Relaxed structures: Zr2Ta2WC5

Films of Zr2Ta2WC5 with (100) faces were cut to different thicknesses. Each has the bulk's composition, and bare surfaces. Indices refer to the conventional cell of the ordered crystal (C2/m). The in-plane lattice was held at the bulk's, and all atoms relaxed.

The (100) surface of Zr2Ta2WC5 (C2/m), 4.6 Å film, relaxed in r2SCAN:
10
Lattice="7.8524 0 0 0 3.201 0 0 0 16.6974" pbc="T T F"
C 3.721 0 6.636
Ta 0.099 0 6.901
Zr 5.061 1.601 7.06
C 1.268 1.601 7.541
W 2.62 0 8.349
C 6.547 0 8.349
C 3.973 1.601 9.157
Zr 0.18 1.601 9.638
Ta 5.141 0 9.796
C 1.52 0 10.062

The (100) surface of Zr2Ta2WC5 (C2/m), 4.6 Å film, relaxed in PBEsol:
10
Lattice="7.7982 0 0 0 3.182 0 0 0 16.6974" pbc="T T F"
C 3.703 0 6.64
Ta 0.105 0 6.882
Zr 5.058 1.591 7.123
C 1.278 1.591 7.528
W 2.602 0 8.349
C 6.501 0 8.349
C 3.927 1.591 9.169
Zr 0.147 1.591 9.575
Ta 5.1 0 9.815
C 1.501 0 10.057

The (100) surface of Zr2Ta2WC5 (C2/m), 9.2 Å film, relaxed in r2SCAN:
20
Lattice="7.8524 0 0 0 3.201 0 0 0 21.2877" pbc="T T F"
C 3.83 0 6.66
Ta 0.176 0 6.75
Zr 5.184 1.601 7.254
C 1.33 1.601 7.372
W 2.764 0 8.211
C 6.589 0 8.257
C 3.919 1.601 9.194
Zr 0.066 1.601 9.317
Ta 5.259 0 10.07
C 1.454 0 10.241
C 6.407 1.601 11.046
Ta 2.602 1.601 11.218
Zr 7.795 0 11.971
C 3.942 0 12.094
C 1.272 1.601 13.03
W 5.097 1.601 13.077
C 6.531 0 13.916
Zr 2.677 0 14.034
Ta 7.685 1.601 14.537
C 4.031 1.601 14.628

The (100) surface of Zr2Ta2WC5 (C2/m), 9.2 Å film, relaxed in PBEsol:
20
Lattice="7.7982 0 0 0 3.182 0 0 0 21.2877" pbc="T T F"
C 3.774 0 6.694
Ta 0.158 0 6.78
Zr 5.112 1.591 7.31
C 1.32 1.591 7.401
W 2.699 0 8.275
C 6.528 0 8.273
C 3.884 1.591 9.223
Zr 0.04 1.591 9.328
Ta 5.2 0 10.112
C 1.436 0 10.22
C 6.371 1.591 11.067
Ta 2.606 1.591 11.175
Zr 7.767 0 11.959
C 3.923 0 12.065
C 1.279 1.591 13.014
W 5.108 1.591 13.013
C 6.487 0 13.886
Zr 2.695 0 13.978
Ta 7.649 1.591 14.508
C 4.033 1.591 14.593

The (100) surface of Zr2Ta2WC5 (C2/m), 13.8 Å film, relaxed in r2SCAN:
30
Lattice="7.8524 0 0 0 3.201 0 0 0 25.878" pbc="T T F"
C 3.816 0 6.651
Ta 0.158 0 6.759
Zr 5.165 1.601 7.26
C 1.313 1.601 7.383
W 2.737 0 8.194
C 6.588 0 8.237
C 3.923 1.601 9.184
Zr 0.021 1.601 9.348
Ta 5.229 0 10.119
C 1.433 0 10.219
Ta 2.639 1.601 11.108
C 6.424 1.601 11.079
C 3.994 0 11.972
Zr 7.799 0 12.05
C 1.315 1.601 12.939
W 5.241 1.601 12.939
Zr 2.683 0 13.828
C 6.487 0 13.905
C 4.057 1.601 14.799
Ta 7.842 1.601 14.77
C 1.196 0 15.659
Ta 5.252 0 15.759
Zr 2.608 1.601 16.53
C 6.559 1.601 16.694
C 3.893 0 17.641
W 7.745 0 17.684
C 1.316 1.601 18.495
Zr 5.316 1.601 18.618
Ta 2.471 0 19.119
C 6.666 0 19.227

The (100) surface of Zr2Ta2WC5 (C2/m), 13.8 Å film, relaxed in PBEsol:
30
Lattice="7.7982 0 0 0 3.182 0 0 0 25.878" pbc="T T F"
C 3.768 0 6.694
Ta 0.152 0 6.797
Zr 5.105 1.591 7.319
C 1.311 1.591 7.42
W 2.687 0 8.269
C 6.53 0 8.27
C 3.891 1.591 9.219
Zr 0.014 1.591 9.366
Ta 5.191 0 10.139
C 1.42 0 10.226
Ta 2.628 1.591 11.12
C 6.383 1.591 11.099
C 3.964 0 11.991
Zr 7.755 0 12.046
C 1.305 1.591 12.939
W 5.205 1.591 12.939
Zr 2.654 0 13.832
C 6.445 0 13.887
C 4.027 1.591 14.779
Ta 7.781 1.591 14.758
C 1.191 0 15.652
Ta 5.218 0 15.739
Zr 2.596 1.591 16.512
C 6.518 1.591 16.659
C 3.879 0 17.608
W 7.722 0 17.609
C 1.3 1.591 18.458
Zr 5.304 1.591 18.559
Ta 2.459 0 19.081
C 6.641 0 19.184

The (100) surface of Zr2Ta2WC5 (C2/m), 18.4 Å film, relaxed in r2SCAN:
40
Lattice="7.8524 0 0 0 3.201 0 0 0 30.4682" pbc="T T F"
C 3.799 0 6.631
Ta 0.143 0 6.74
Zr 5.146 1.601 7.242
C 1.3 1.601 7.368
W 2.717 0 8.175
C 6.578 0 8.216
C 3.914 1.601 9.168
Zr 0.014 1.601 9.337
Ta 5.216 0 10.101
C 1.425 0 10.199
Ta 2.643 1.601 11.092
C 6.427 1.601 11.056
C 3.982 0 11.964
Zr 7.799 0 12.049
C 1.327 1.601 12.915
W 5.22 1.601 12.86
Zr 2.665 0 13.849
C 6.496 0 13.875
C 4.042 1.601 14.784
Ta 7.829 1.601 14.8
C 1.208 0 15.684
Ta 5.273 0 15.669
Zr 2.585 1.601 16.619
C 6.606 1.601 16.593
W 0.029 0 17.608
C 3.922 0 17.553
Zr 5.303 1.601 18.419
C 1.268 1.601 18.504
Ta 2.606 0 19.376
C 6.675 0 19.412
C 3.824 1.601 20.269
Ta 0.033 1.601 20.367
Zr 5.235 0 21.132
C 1.335 0 21.3
W 2.532 1.601 22.293
C 6.524 1.601 22.252
C 3.949 0 23.1
Zr 0.103 0 23.227
Ta 5.106 1.601 23.728
C 1.451 1.601 23.837

The (100) surface of Zr2Ta2WC5 (C2/m), 18.4 Å film, relaxed in PBEsol:
40
Lattice="7.7982 0 0 0 3.182 0 0 0 30.4682" pbc="T T F"
C 3.758 0 6.69
Ta 0.142 0 6.793
Zr 5.095 1.591 7.315
C 1.3 1.591 7.42
W 2.677 0 8.264
C 6.522 0 8.267
C 3.884 1.591 9.218
Zr 0.011 1.591 9.367
Ta 5.183 0 10.134
C 1.416 0 10.225
Ta 2.627 1.591 11.125
C 6.383 1.591 11.092
C 3.958 0 11.998
Zr 7.753 0 12.054
C 1.316 1.591 12.933
W 5.193 1.591 12.902
Zr 2.64 0 13.865
C 6.45 0 13.875
C 4.015 1.591 14.783
Ta 7.775 1.591 14.78
C 1.199 0 15.685
Ta 5.237 0 15.688
Zr 2.573 1.591 16.603
C 6.562 1.591 16.593
C 3.897 0 17.535
W 0.02 0 17.566
Zr 5.258 1.591 18.414
C 1.256 1.591 18.47
Ta 2.586 0 19.343
C 6.628 0 19.377
C 3.797 1.591 20.243
Ta 0.03 1.591 20.334
Zr 5.202 0 21.101
C 1.329 0 21.25
W 2.536 1.591 22.204
C 6.489 1.591 22.201
C 3.913 0 23.049
Zr 0.118 0 23.153
Ta 5.071 1.591 23.675
C 1.455 1.591 23.779
